Crystal record: Pb2HfRuO6 (I4mm)

Pb2HfRuO6 was modelled from Pb2HfTiO6 (I4mm) by replacing Ti by Ru.

How was it computed?
PBEsol: plane-wave DFT (GPAW), gave the structure
MACE-MPA-0: machine-learned potential, relaxed for itself

Computing times, on virtual CPUs of a shared server
Method | k-points | One run
PBEsol (GPAW) | 8×8×8 | 4.1 min on 8 CPUs
MACE-MPA-0 | n/a | under 1 s on 1 CPU
One run is the wall time to compute the 10-atom cell from scratch, at fixed geometry with those k-points, plus any analysis of its bands, orbitals and charges, which differs between methods.

The density of states is a broadened average over interpolated bands, and can be 20% or more from the value at the Fermi level itself. PBEsol often misses the gap of magnetic compounds like this one. The spins were started parallel, and another order may lie lower.

Where are the atoms?
The crystal is tetragonal (I4mm). Its primitive cell in JSON:
{"lattice_angstrom": [[-2.8485, 2.8485, 4.0223], [2.8485, -2.8485, 4.0223], [2.8485, 2.8485, -4.0223]], "species": ["O", "O", "O", "O", "O", "O", "Ru", "Hf", "Pb", "Pb"], "fractional": [[0.5513, 0.5513, 0.5123], [0.0391, 0.0391, 0.4877], [0.5513, 0.0391, 0.0], [0.0391, 0.5513, 0.0], [0.5443, 0.5443, 0.0], [0.0311, 0.0311, 0.0], [0.787, 0.787, 0.0], [0.2837, 0.2837, 0.0], [0.0085, 0.5085, 0.5], [0.5085, 0.0085, 0.5]]}

What does the calculation predict?
Method | Formation energy (eV/atom) | Spin moment per atom (μB) | Volume per atom (Å³) | Density of states at E_F (states/eV per atom)
PBEsol | −1.776 | 0.20 | 13.05 | 0.30
MACE-MPA-0 | −1.912 | n/a | 13.58 | n/a

It has no band gap in PBEsol, and the states at the Fermi level are mainly Ru d.

What is known of its stability?
At 0 K, MACE-MPA-0 finds it unstable, with imaginary vibration at the zone centre (down to 107i cm⁻¹).